Crystal record: Ag2SnGeSi2P6 (P1)

Ag2SnGeSi2P6 was modelled from AgGeSiP3 (Cm) by replacing 50% of the Ge by Sn in an ordered pattern.

How was it computed?
The DFT code relaxed the cell in r2SCAN, with the DFT code's soft PAW datasets, plane waves to 500 eV, Gaussian smearing of 0.1 eV. A copy was also relaxed with PBEsol and the machine-learned potential PET-OMAD-S.

Computing times, on virtual CPUs of a shared AMD EPYC server
Method | k-points | One run
r2SCAN | 6×6×5 | 2.4 min on 2 CPUs
PBEsol | 6×6×5 | 2.9 min on 1 CPU
r2SCAN (second run) | 6×6×5 | 1.8 min on 2 CPUs
HSE06 | 6×6×5 | 2.4 min on 8 CPUs
HISS | 6×6×5 | 2.3 min on 8 CPUs
PET-OMAD-S | n/a | under 1 s on 1 CPU
One run is the wall time to compute the 12-atom cell from scratch, at fixed geometry with those k-points, plus any analysis of its bands, orbitals and charges, which differs between methods.

The formation energy's elemental references include orthorhombic P. The density of states is a broadened average over interpolated bands, and can be 20% or more from the value at the Fermi level itself.

Where are the atoms?
The crystal is triclinic (P1). Its primitive cell in POSCAR format:
Ag2SnGeSi2P6
1.0
6.4628 1.9058 0.0006
3.9936 -1.9136 5.1059
2.4734 -3.8182 -5.1023
Si P Sn Ge Ag
2 6 1 1 2
Direct
0.3395 0.3435 0.9997
0.8319 0.8363 0.4947
0.6953 0.9589 0.8641
0.1968 0.474 0.3639
0.3965 0.6071 0.8951
0.8649 0.1028 0.3831
0.0542 0.3079 0.8949
0.5696 0.7807 0.3708
0.161 0.1655 0.4978
0.6722 0.6678 0.0009
0.0022 0.9947 0.9909
0.4912 0.5066 0.5088

What does the calculation predict?
Formation energy (eV/atom): r2SCAN gives −0.074, PBEsol gives −0.052, PET-OMAD-S gives −0.053
Volume per atom (Å³): r2SCAN gives 21.00, PBEsol gives 20.69, PET-OMAD-S gives 20.66
Bulk modulus (GPa): r2SCAN gives 81, PBEsol gives 82, PET-OMAD-S gives 81
Density of states within 0.4 eV of E_F (states/eV per atom): r2SCAN gives 0.09, PBEsol gives 0.14

It has no band gap in r2SCAN.

What is known of its stability?
At 0 K, PBEsol finds no imaginary vibration at the zone centre. Its r2SCAN energy of mixing from AgGeSiP3 and AgSnSiP3 in the Cm structure is +4 meV/atom.